Trigonal BaIrCu2 from first principles

BaIrCu2 was modelled from BaNiCu2 (R-3m) by replacing Ni by Ir.

Method
The geometry is from r2SCAN (our DFT code, 500 eV cutoff) under symmetry constraints. Values from the hybrid HISS (our DFT code), PBEsol (our DFT code) and the machine-learned potential PET-OMat-S follow a separate relaxation.

Computing times, on virtual CPUs of a shared AMD EPYC server
Method | k-points | One run
r2SCAN (our DFT code) | 12×12×12 | 93 s on 1 CPU
PBEsol (our DFT code) | 12×12×12 | 55 s on 1 CPU
v2-sregTM (VASP) | 12×12×12 | not given
r2SCAN+rVV10 (our DFT code) | 12×12×12 | 55 s on 1 CPU
HISS (our DFT code) | 10×10×10 | 69 s on 8 CPUs
PET-OMat-S | n/a | under 1 s on 1 CPU
One run is the wall time to compute the 4-atom cell from scratch, at fixed geometry with those k-points, plus any analysis of its bands, orbitals and charges, which differs between methods.

The Fermi velocity is from interpolated bands, which at times puts it 10 to 20% too low. HISS tends to make a metal's bands too wide and its moments too large, so a GGA is often nearer to measurement. HISS is a doubly range-separated hybrid on PBE, with exact exchange only at middle range. The density of states is a broadened average over interpolated bands, and can be 20% or more from the value at the Fermi level itself.

Structure
The crystal is trigonal (R-3m). Its primitive cell in JSON:
{"lattice_angstrom": [[4.2979, 0.0, 0.0], [-2.1489, -3.7221, 0.0], [0.0, 2.4814, -5.3907]], "species": ["Ir", "Cu", "Cu", "Ba"], "fractional": [[0.5, 0.0, 0.5], [0.8146, 0.6291, 0.4437], [0.1854, 0.3709, 0.5563], [0.0, 0.0, 0.0]]}

Properties
Formation energy (eV/atom): r2SCAN gives −0.086, PBEsol gives −0.004, PET-OMat-S gives −0.041
Volume per atom (Å³): r2SCAN gives 21.56, HISS gives 21.61, PBEsol gives 20.96, PET-OMat-S gives 22.03
Bulk modulus (GPa): r2SCAN gives 80, PBEsol gives 81, PET-OMat-S gives 67
Density of states at E_F (states/eV per atom): r2SCAN gives 0.50, HISS gives 0.30, PBEsol gives 0.54
Shear modulus (GPa): r2SCAN gives 26, PBEsol gives 27, PET-OMat-S gives 22
Highest phonon at Γ (cm⁻¹): PBEsol gives 230, PET-OMat-S gives 216
Mean Fermi velocity (10⁵ m/s): r2SCAN gives 4.5, HISS gives 6.9, PBEsol gives 4.1

It has no band gap in r2SCAN, and the states at the Fermi level are mainly Ir d and Cu d. It has none in HISS either.

Stability
At 0 K, PBEsol finds no imaginary vibration at the zone centre.